LaPtSn2 (P21/m)

The starting structure is a calculated one from the Alexandria database (agm002243224).

How was it computed?
VASP relaxed the cell in PBEsol, with PBE PAW potentials (Sn_d, La, Pt), a 500 eV cutoff, Gaussian smearing of 0.1 eV. A copy was also relaxed with the machine-learned potential SevenNet-0.

Computing times, on virtual CPUs of a shared Intel Xeon server
Method | k-points | One run
PBEsol (VASP) | 8×8×4 | not given
r2SCAN (GPAW) | 8×8×4 | 15 min on 8 CPUs
MN15-L (VASP) | 8×8×4 | not given
SevenNet-0 | n/a | under 1 s on 1 CPU
One run is the wall time to compute the 8-atom cell from scratch, at fixed geometry with those k-points, plus any analysis of its bands, orbitals and charges, which differs between methods.

The density of states is a broadened average over interpolated bands, and can be 20% or more from the value at the Fermi level itself.

Where are the atoms?
data_LaPtSn2
_symmetry_space_group_name_H-M 'P21/m'
_symmetry_Int_Tables_number 11
_cell_length_a 4.561
_cell_length_b 4.566
_cell_length_c 9.67
_cell_angle_alpha 90
_cell_angle_beta 102.1
_cell_angle_gamma 90
loop_
_atom_site_label
_atom_site_fract_x
_atom_site_fract_y
_atom_site_fract_z
Sn1 0.641 0.25 0.0769
Sn2 0.2428 0.25 0.5006
La1 0.146 0.75 0.226
Pt1 0.6724 0.25 0.3495

What does the calculation predict?
Formation energy (eV/atom): PBEsol gives −0.898, SevenNet-0 gives −0.893
Volume per atom (Å³): PBEsol gives 24.61, SevenNet-0 gives 26.00
Bulk modulus (GPa): SevenNet-0 gives 73
Density of states at E_F (states/eV per atom): PBEsol gives 0.37

It has no band gap in PBEsol.

What is known of its stability?
At 0 K, SevenNet-0 finds no imaginary vibration in a supercell of 32 atoms.